Relaxed structures: Zn4SSe3

In Zn4SSe3, one Zn atom in 16 (next to 4 Se) was replaced by Al, Cu or Cd. All runs used one cell of 32 atoms, in which the atoms and the lattice relaxed.

Zn4SSe3 (P-4m2), relaxed in r2SCAN+rVV10:
{"group": "P-4m2", "cell": {"a": 3.943, "c": 11.13}, "sites": [["S", "1a", 0, 0, 0], ["Se", "1d", 0, 0, 0.5], ["Se", "2f", 0.5, 0.5, 0.2434], ["Zn", "2g", 0, 0.5, 0.3716], ["Zn", "2g", 0, 0.5, 0.8849]]}

Al substituting for Zn (next to 4 Se) in Zn4SSe3 (P-4m2), 1 in 16, relaxed in r2SCAN:
32
Lattice="0 7.9501 0 -7.9782 0 0 3.9891 3.9751 11.2282" pbc="T T T"
S -3.983 3.975 0.016
S -0.006 3.975 0.016
Zn -5.984 3.975 1.291
Zn -1.995 3.975 1.313
Zn -5.984 7.95 1.257
Zn -1.995 7.95 1.282
Se -5.984 1.978 2.723
Se -1.995 1.973 2.748
Se -5.984 5.972 2.723
Se -1.995 5.977 2.748
Zn -4 2.013 4.149
Zn 0.011 2.013 4.149
Zn -4 5.938 4.149
Zn 0.011 5.938 4.149
Se -3.978 3.975 5.613
Se -0.011 3.975 5.613
Se -4.003 7.95 5.637
Se 0.014 7.95 5.637
Zn 1.995 3.975 6.997
Al 1.995 7.95 7.042
Zn -1.995 3.975 7.06
Zn -1.995 7.95 7.105
Se -1.995 5.957 8.505
Se 1.995 5.987 8.475
Se -1.995 9.944 8.505
Se 1.995 9.914 8.475
Zn -3.966 5.977 9.963
Zn -0.023 5.977 9.963
Zn -3.966 9.923 9.963
Zn -0.023 9.923 9.963
S 0.014 3.975 11.212
S 3.975 3.975 11.212

Al substituting for Zn (next to 4 Se) in Zn4SSe3 (P-4m2), 1 in 16, relaxed in PBEsol:
32
Lattice="0 7.9041 0 -7.9314 0 0 3.9657 3.9521 11.1649" pbc="T T T"
S -3.96 3.952 0.016
S -0.006 3.952 0.016
Zn -5.949 3.952 1.281
Zn -1.983 3.952 1.301
Zn -5.949 7.904 1.251
Zn -1.983 7.904 1.272
Se -5.949 1.967 2.707
Se -1.983 1.963 2.728
Se -5.949 5.937 2.707
Se -1.983 5.942 2.728
Zn -3.975 2 4.124
Zn 0.01 2 4.124
Zn -3.975 5.904 4.124
Zn 0.01 5.904 4.124
Se -3.955 3.952 5.581
Se -0.011 3.952 5.581
Se -3.966 7.904 5.596
Se 0 7.904 5.596
Zn -1.983 3.952 7.019
Zn 1.983 3.952 6.959
Al 1.983 7.904 7.004
Zn -1.983 7.904 7.068
Se 1.983 5.939 8.439
Se 1.983 9.869 8.439
Se -1.983 5.92 8.459
Se -1.983 9.888 8.459
Zn -3.943 5.942 9.909
Zn -0.023 5.942 9.909
Zn -3.943 9.867 9.909
Zn -0.023 9.867 9.909
S 0.012 3.952 11.152
S 3.953 3.952 11.152

Al substituting for Zn (next to 4 Se) in Zn4SSe3 (P-4m2), 1 in 16, relaxed in r2SCAN+rVV10:
32
Lattice="0 7.9118 0 -7.942 0 0 3.971 3.9559 11.1759" pbc="T T T"
S -3.965 3.956 0.018
S -0.006 3.956 0.018
Zn -5.956 7.912 1.248
Zn -5.956 3.956 1.284
Zn -1.985 3.956 1.305
Zn -1.985 7.912 1.273
Se -5.956 1.968 2.711
Se -1.985 1.963 2.734
Se -5.956 5.944 2.711
Se -1.985 5.949 2.734
Zn -3.981 2.003 4.131
Zn 0.01 2.003 4.131
Zn -3.981 5.909 4.131
Zn 0.01 5.909 4.131
Se -3.96 3.956 5.588
Se -0.011 3.956 5.588
Se -3.98 7.912 5.607
Se 0.009 7.912 5.607
Zn -1.985 3.956 7.026
Zn 1.985 3.956 6.967
Al 1.985 7.912 7.003
Zn -1.985 7.912 7.068
Se 1.985 5.957 8.438
Se 1.985 9.867 8.438
Se -1.985 5.928 8.466
Se -1.985 9.896 8.466
Zn -3.949 5.949 9.918
Zn -0.022 5.949 9.918
Zn -3.949 9.875 9.918
Zn -0.022 9.875 9.918
S 0.013 3.956 11.16
S 3.958 3.956 11.16

Cu substituting for Zn (next to 4 Se) in Zn4SSe3 (P-4m2), 1 in 16, spin-polarized, relaxed in r2SCAN:
32
Lattice="0 7.8664 0 -7.8591 0 0 3.9296 3.9332 11.2596" pbc="T T T"
S -3.93 0 -0.001
S 0 0 -0.001
Zn -5.894 3.933 1.295
Zn -1.965 3.933 1.296
Zn -5.894 7.866 1.298
Zn -1.965 7.866 1.297
Se -5.894 1.967 2.745
Se -1.965 1.967 2.744
Se -5.894 5.899 2.745
Se -1.965 5.899 2.744
Zn -3.929 1.952 4.193
Zn -0.001 1.952 4.193
Zn -3.929 5.914 4.193
Zn -0.001 5.914 4.193
Se -3.933 3.933 5.631
Se 0.003 3.933 5.631
Se -3.964 7.866 5.648
Se 0.035 7.866 5.648
Zn -1.965 3.933 7.075
Zn 1.965 3.933 7.09
Zn -1.965 7.866 7.068
Cu 1.965 7.866 7.074
Se -1.965 5.902 8.516
Se 1.965 5.935 8.495
Se -1.965 9.831 8.516
Se 1.965 9.797 8.495
Zn -3.945 5.899 9.955
Zn 0.015 5.899 9.955
Zn -3.945 9.834 9.955
Zn 0.015 9.834 9.955
S -3.93 7.866 11.256
S 0 7.866 11.256

Cu substituting for Zn (next to 4 Se) in Zn4SSe3 (P-4m2), 1 in 16, spin-polarized, relaxed in PBEsol:
32
Lattice="0 7.8167 0 -7.8106 0 0 3.9053 3.9083 11.1972" pbc="T T T"
Zn -5.858 3.908 1.285
Zn -1.953 3.908 1.286
Zn -5.858 7.817 1.287
Zn -1.953 7.817 1.287
Se -5.858 1.955 2.73
Se -1.953 1.954 2.729
Se -5.858 5.862 2.73
Se -1.953 5.862 2.729
Zn -3.904 1.937 4.172
Zn -0.001 1.937 4.172
Zn -3.904 5.88 4.172
Zn -0.001 5.88 4.172
Se -3.909 3.908 5.601
Se 0.004 3.908 5.601
Se -3.949 7.817 5.625
Se 0.044 7.817 5.625
Zn -1.953 3.908 7.037
Zn -1.953 7.817 7.023
Cu 1.953 7.817 7.036
Zn 1.953 3.908 7.056
Se 1.953 5.906 8.443
Se 1.953 9.727 8.443
Se -1.953 5.865 8.469
Se -1.953 9.768 8.469
Zn -3.923 5.861 9.9
Zn 0.018 5.861 9.9
Zn -3.923 9.772 9.9
Zn 0.018 9.772 9.9
S 0 3.908 11.195
S 3.905 3.908 11.195
S -3.906 7.817 11.193
S 0 7.817 11.193

Cu substituting for Zn (next to 4 Se) in Zn4SSe3 (P-4m2), 1 in 16, spin-polarized, relaxed in r2SCAN+rVV10:
32
Lattice="0 7.83 0 -7.8233 0 0 3.9117 3.915 11.2144" pbc="T T T"
Zn -5.868 3.915 1.289
Zn -1.956 3.915 1.289
Zn -5.868 7.83 1.292
Zn -1.956 7.83 1.291
Se -5.868 1.958 2.734
Se -1.956 1.958 2.733
Se -5.868 5.872 2.734
Se -1.956 5.872 2.733
Zn -3.911 1.943 4.177
Zn -0.001 1.943 4.177
Zn -3.911 5.887 4.177
Zn -0.001 5.887 4.177
Se -3.915 3.915 5.608
Se 0.003 3.915 5.608
Se -3.947 7.83 5.627
Se 0.036 7.83 5.627
Zn -1.956 3.915 7.047
Zn -1.956 7.83 7.038
Cu 1.956 7.83 7.046
Zn 1.956 3.915 7.063
Se -1.956 5.875 8.482
Se 1.956 5.909 8.46
Se -1.956 9.785 8.482
Se 1.956 9.751 8.46
Zn -3.927 5.871 9.915
Zn 0.015 5.871 9.915
Zn -3.927 9.789 9.915
Zn 0.015 9.789 9.915
S -3.911 3.915 11.213
S 0 3.915 11.213
S -3.912 7.83 11.211
S 0 7.83 11.211

Cd substituting for Zn (next to 4 Se) in Zn4SSe3 (P-4m2), 1 in 16, relaxed in r2SCAN:
32
Lattice="0 7.9586 0 -7.9591 0 0 3.9795 3.9793 11.2385" pbc="T T T"
S -7.932 7.959 0.046
S -4.007 7.959 0.046
Zn -1.99 3.979 1.237
Zn -5.969 3.979 1.295
Zn -1.99 7.959 1.296
Zn -5.969 7.959 1.352
Se -1.99 2.016 2.69
Se -1.99 5.942 2.69
Se -5.969 2.007 2.751
Se -5.969 5.952 2.751
Zn -3.956 2.02 4.145
Zn -0.023 2.02 4.145
Zn -3.956 5.938 4.145
Zn -0.023 5.938 4.145
Se -3.876 7.959 5.512
Se -0.103 7.959 5.512
Se -3.979 3.979 5.625
Se 0 3.979 5.625
Zn -1.99 3.979 7.063
Zn 1.99 3.979 7.068
Zn -1.99 7.959 7.059
Cd 1.99 7.959 7.06
Se -1.99 5.969 8.497
Se -1.99 9.948 8.497
Se 1.99 5.869 8.609
Se 1.99 10.049 8.609
Zn -3.949 5.947 9.975
Zn -0.031 5.947 9.975
Zn -3.949 9.97 9.975
Zn -0.031 9.97 9.975
S -3.962 7.959 11.225
S -0.018 7.959 11.225

Cd substituting for Zn (next to 4 Se) in Zn4SSe3 (P-4m2), 1 in 16, relaxed in PBEsol:
32
Lattice="0 7.9118 0 -7.9123 0 0 3.9562 3.9559 11.1709" pbc="T T T"
S -7.886 7.912 0.045
S -3.982 7.912 0.045
Zn -1.978 3.956 1.227
Zn -5.934 3.956 1.285
Zn -5.934 7.912 1.341
Zn -1.978 7.912 1.286
Se -5.934 1.995 2.734
Se -1.978 2.004 2.673
Se -5.934 5.917 2.734
Se -1.978 5.908 2.673
Zn -3.934 2.009 4.12
Zn -0.023 2.009 4.12
Zn -3.934 5.903 4.12
Zn -0.023 5.903 4.12
Se -3.854 7.912 5.482
Se -0.102 7.912 5.482
Se -3.956 3.956 5.591
Se -0.001 3.956 5.591
Zn -1.978 3.956 7.021
Zn 1.978 3.956 7.023
Zn -1.978 7.912 7.02
Cd 1.978 7.912 7.017
Se -1.978 5.933 8.447
Se -1.978 9.89 8.447
Se 1.978 5.836 8.555
Se 1.978 9.988 8.555
Zn -3.926 5.913 9.916
Zn -0.03 5.913 9.916
Zn -3.926 9.911 9.916
Zn -0.03 9.911 9.916
S -3.939 7.912 11.157
S -0.017 7.912 11.157

Cd substituting for Zn (next to 4 Se) in Zn4SSe3 (P-4m2), 1 in 16, relaxed in r2SCAN+rVV10:
32
Lattice="0 7.924 0 -7.9245 0 0 3.9623 3.962 11.1872" pbc="T T T"
S -7.897 7.924 0.047
S -3.99 7.924 0.047
Zn -1.981 3.962 1.227
Zn -5.943 3.962 1.289
Zn -5.943 7.924 1.349
Zn -1.981 7.924 1.289
Se -5.943 1.999 2.739
Se -1.981 2.009 2.676
Se -5.943 5.925 2.739
Se -1.981 5.915 2.676
Zn -3.938 2.013 4.126
Zn -0.024 2.013 4.126
Zn -3.938 5.911 4.126
Zn -0.024 5.911 4.126
Se -3.858 7.924 5.486
Se -0.104 7.924 5.486
Se -3.962 3.962 5.6
Se 0 3.962 5.6
Zn -1.981 3.962 7.03
Zn 1.981 3.962 7.035
Zn -1.981 7.924 7.028
Cd 1.981 7.924 7.027
Se -1.981 5.943 8.458
Se -1.981 9.905 8.458
Se 1.981 5.842 8.571
Se 1.981 10.006 8.571
Zn -3.93 5.921 9.93
Zn -0.032 5.921 9.93
Zn -3.93 9.927 9.93
Zn -0.032 9.927 9.93
S -3.944 7.924 11.172
S -0.018 7.924 11.172
